Crystal record: Au3Sb4Sn2 (P-3m1)

Au3Sb4Sn2 was derived from Au3In4Sn2 (P3m1; itself made from AuIn2 by substitution) by rearranging the In and Sn atoms into a pattern of space group P-3m1, then replacing In by Sb.

VASP relaxed the cell in PBEsol, with PBE PAW potentials (Sn_d, Sb, Au), a 450 eV cutoff, Gaussian smearing of 0.1 eV. A copy was also relaxed with the machine-learned potential PET-OMat-S.

Computing times, on virtual CPUs of a shared server
Method | k-points | One run
PBEsol (VASP) | 7×7×3 | 94 s on 1 CPU
PET-OMat-S | n/a | under 1 s on 1 CPU
One run is the wall time to compute the 9-atom cell from scratch, at fixed geometry with those k-points, plus any analysis of its bands, orbitals and charges, which differs between methods.

The density of states is a broadened average over interpolated bands, and can be 20% or more from the value at the Fermi level itself.

The crystal is trigonal (P-3m1). Its primitive cell in POSCAR format:
Au3Sb4Sn2
1.0
0 4.0865 2.3593
0 -4.0865 2.3593
11.8823 0 0
Sb Sn Au
4 2 3
Direct
0 0 0.7554
0.6667 0.3333 0.0943
0.3333 0.6667 0.9214
0.6667 0.3333 0.5825
0.3333 0.6667 0.4207
0 0 0.2561
0 0 0.0056
0.6667 0.3333 0.3384
0.3333 0.6667 0.6712

Property | PBEsol | PET-OMat-S
Formation energy (eV/atom) | −0.026 | −0.019
Volume per atom (Å³) | 25.46 | 26.73
Density of states at E_F (states/eV per atom) | 0.39 | n/a
Highest phonon at Γ (cm⁻¹) | 124 | 126

It has no band gap in PBEsol. SCAN in the program VASP has no result, as it relaxes the crystal to another structure.

At 0 K, PBEsol finds no imaginary vibration at the zone centre, though PET-OMat-S finds almost no stiffness against one strain.